Relaxed structures: Sr2PdNiAs4

Films of Sr2PdNiAs4 were cut with (010) or (110) faces. Each has the bulk's composition, and bare surfaces. Indices refer to the conventional cell of the ordered crystal (Amm2). The in-plane lattice was held at the bulk's, and all atoms relaxed.

Sr2PdNiAs4 (Amm2), relaxed in PBEsol:
{"group": "Amm2", "cell": {"a": 4.509, "b": 4.386, "c": 16.544}, "sites": [["As", "2a", 0, 0, 0.3511], ["As", "2a", 0, 0, 0.6469], ["As", "2b", 0.5, 0, 0.151], ["As", "2b", 0.5, 0, 0.4271], ["Ni", "2a", 0, 0, 0.2094], ["Pd", "2b", 0.5, 0, 0.5768], ["Sr", "2a", 0, 0, 0.0001], ["Sr", "2b", 0.5, 0, 0.7884]]}

The (010) surface of Sr2PdNiAs4 (Amm2), 11.1 Å film, relaxed in r2SCAN:
40
Lattice="4.5579 0 0 0 16.6306 0 0 0 21.8652" pbc="T T F"
As 2.279 5.678 6.323
As 2.279 1.24 6.368
As 0 2.53 6.423
Sr 2.279 12.089 6.537
As 0 14.33 6.511
Sr 0 8.02 6.613
Ni 0 4.836 6.7
Pd 2.279 15.401 6.657
As 0 10.839 8.465
Pd 2.279 6.933 8.643
As 2.279 9.478 8.6
Sr 0 0.038 8.712
Sr 2.279 3.508 8.696
Ni 0 13.208 8.707
As 2.279 14.098 8.749
As 0 5.864 8.794
As 2.279 1.194 10.933
As 0 2.477 10.933
Ni 0 4.84 10.933
As 2.279 5.793 10.933
Sr 0 8.3 10.933
Sr 2.279 11.787 10.933
As 0 14.191 10.933
Pd 2.279 15.314 10.933
As 0 5.864 13.071
As 2.279 14.098 13.116
Sr 0 0.038 13.154
Sr 2.279 3.508 13.17
Pd 2.279 6.933 13.223
Ni 0 13.208 13.158
As 2.279 9.478 13.265
As 0 10.839 13.4
Ni 0 4.836 15.165
Pd 2.279 15.401 15.209
Sr 0 8.02 15.252
Sr 2.279 12.089 15.328
As 0 2.53 15.442
As 0 14.33 15.354
As 2.279 1.24 15.498
As 2.279 5.678 15.542

The (010) surface of Sr2PdNiAs4 (Amm2), 11.1 Å film, relaxed in PBEsol:
40
Lattice="4.5092 0 0 0 16.544 0 0 0 21.8652" pbc="T T F"
As 2.255 1.232 6.43
As 2.255 5.647 6.399
As 0 2.519 6.48
Sr 0 7.975 6.637
Sr 2.255 12.016 6.597
As 0 14.234 6.553
Ni 0 4.81 6.744
Pd 2.255 15.327 6.686
As 2.255 9.425 8.566
As 0 10.779 8.578
Sr 0 0.03 8.729
Sr 2.255 3.499 8.724
Pd 2.255 6.933 8.688
Ni 0 13.121 8.735
As 0 5.841 8.826
As 2.255 14.034 8.773
As 2.255 1.192 10.933
As 0 2.458 10.933
Ni 0 4.781 10.933
As 2.255 5.75 10.933
Sr 0 8.27 10.933
Sr 2.255 11.727 10.933
As 0 14.117 10.933
Pd 2.255 15.266 10.933
As 0 5.841 13.04
Sr 0 0.03 13.136
Sr 2.255 3.499 13.141
Ni 0 13.121 13.13
As 2.255 14.034 13.092
Pd 2.255 6.933 13.178
As 2.255 9.425 13.299
As 0 10.779 13.287
Ni 0 4.81 15.121
Sr 0 7.975 15.228
Pd 2.255 15.327 15.179
Sr 2.255 12.016 15.269
As 0 14.234 15.312
As 2.255 1.232 15.435
As 0 2.519 15.385
As 2.255 5.647 15.466

The (110) surface of Sr2PdNiAs4 (Amm2), 7.8 Å film, relaxed in r2SCAN:
40
Lattice="6.3667 0 0 0 16.6306 0 0 0 19.2682" pbc="T T F"
As 4.712 9.64 6.334
As 1.65 2.48 6.402
Sr 4.828 3.478 6.552
Sr 1.626 8.272 6.63
As 1.984 14.227 6.583
As 4.447 14.172 6.59
Pd 4.777 7.284 6.705
Ni 1.623 4.662 6.934
As 0.134 1.195 7.899
As 6.322 5.85 7.94
As 3.259 5.802 7.972
As 3.262 10.785 7.972
Sr 6.365 11.844 7.969
Pd 0.047 15.279 8.014
Sr 3.171 0.096 8.192
Ni 3.208 13.097 8.272
As 4.776 2.477 9.634
Sr 1.592 3.46 9.634
Ni 4.776 4.909 9.634
Pd 1.592 6.872 9.634
Sr 4.776 8.351 9.634
As 1.592 9.429 9.634
As 1.592 14.054 9.634
As 4.776 14.194 9.634
Ni 6.343 13.097 10.996
Sr 0.014 0.096 11.076
As 6.292 5.802 11.296
As 3.23 5.85 11.329
As 6.289 10.785 11.296
Sr 3.187 11.844 11.299
Pd 3.138 15.279 11.254
As 3.05 1.195 11.369
Ni 1.562 4.662 12.335
Pd 4.775 7.284 12.563
Sr 1.559 8.272 12.638
Sr 4.723 3.478 12.717
As 1.2 14.227 12.685
As 5.104 14.172 12.678
As 1.535 2.48 12.866
As 4.84 9.64 12.934

The (110) surface of Sr2PdNiAs4 (Amm2), 7.8 Å film, relaxed in PBEsol:
40
Lattice="6.2898 0 0 0 16.544 0 0 0 19.2682" pbc="T T F"
As 1.655 2.449 6.443
As 4.731 9.574 6.355
Sr 4.764 3.49 6.587
As 1.919 14.146 6.643
As 4.418 14.111 6.636
Pd 4.691 7.228 6.72
Sr 1.604 8.232 6.651
Ni 1.574 4.63 6.933
As 0.115 1.198 7.937
As 3.198 5.772 8.01
As 6.24 5.836 7.986
As 3.241 10.693 7.983
Sr 0.006 11.781 7.999
Pd 0.015 15.236 8.023
Sr 3.127 0.087 8.202
Ni 3.161 12.988 8.277
As 4.718 2.454 9.634
Sr 1.573 3.462 9.634
Ni 4.718 4.842 9.634
Pd 1.573 6.906 9.634
Sr 4.718 8.302 9.634
As 1.573 9.433 9.634
As 1.573 14.012 9.634
As 4.718 14.09 9.634
Ni 6.275 12.988 10.991
Sr 0.019 0.087 11.067
Pd 3.132 15.236 11.245
As 3.031 1.198 11.331
As 3.196 5.836 11.283
As 6.238 5.772 11.258
As 6.195 10.693 11.286
Sr 3.14 11.781 11.269
Ni 1.572 4.63 12.336
Pd 4.745 7.228 12.549
Sr 1.542 8.232 12.618
As 1.227 14.146 12.625
As 5.019 14.111 12.632
Sr 4.672 3.49 12.681
As 1.491 2.449 12.825
As 4.705 9.574 12.913
